Relaxed structures: SnGeO4

In SnGeO4, every Sn atom was replaced by Si, Zr or Hf. Each began in the structure of SnGeO4, and the atoms and the lattice relaxed within its symmetry.

ZrGeO4 (Cmmm), relaxed in PBE (VASP):
{"group": "Cmmm", "cell": {"a": 6.601, "b": 6.751, "c": 3.089}, "sites": [["Ge", "2a", 0, 0, 0], ["O", "4g", 0.2097, 0.5, 0], ["O", "4j", 0, 0.1836, 0.5], ["Zr", "2c", 0, 0.5, 0.5]]}
